Relaxed structures: Na3BrI2

The Br and I atoms of Na3BrI2 were arranged in different patterns on the sites that they share. All patterns used one cell of 12 atoms with 6 of these sites, and the atoms and the lattice relaxed.

Na3BrI2 (Cm), relaxed in PBEsol (VASP):
{"group": "Cm", "cell": {"a": 8.36, "b": 14.679, "c": 4.861, "beta": 125.56}, "sites": [["Br", "2a", 0.2818, 0.5, 0.2819], ["I", "4b", 0.2752, 0.1642, 0.2751], ["Na", "2a", 0.0002, 0, 0.0004], ["Na", "4b", 0.0438, 0.3423, 0.0436]]}

Na3BrI2 (Cc), relaxed in PBEsol (VASP):
{"group": "Cc", "cell": {"a": 8.385, "b": 14.652, "c": 8.34, "beta": 108.69}, "sites": [["Br", "4a", 0.1099, 0.4199, 0.6385], ["I", "4a", 0.109, 0.0838, 0.6386], ["I", "4a", 0.112, 0.2559, 0.138], ["Na", "4a", 0.2252, 0.4279, 0.9974], ["Na", "4a", 0.2301, 0.2608, 0.5235], ["Na", "4a", 0.2539, 0.0853, 0.024]]}
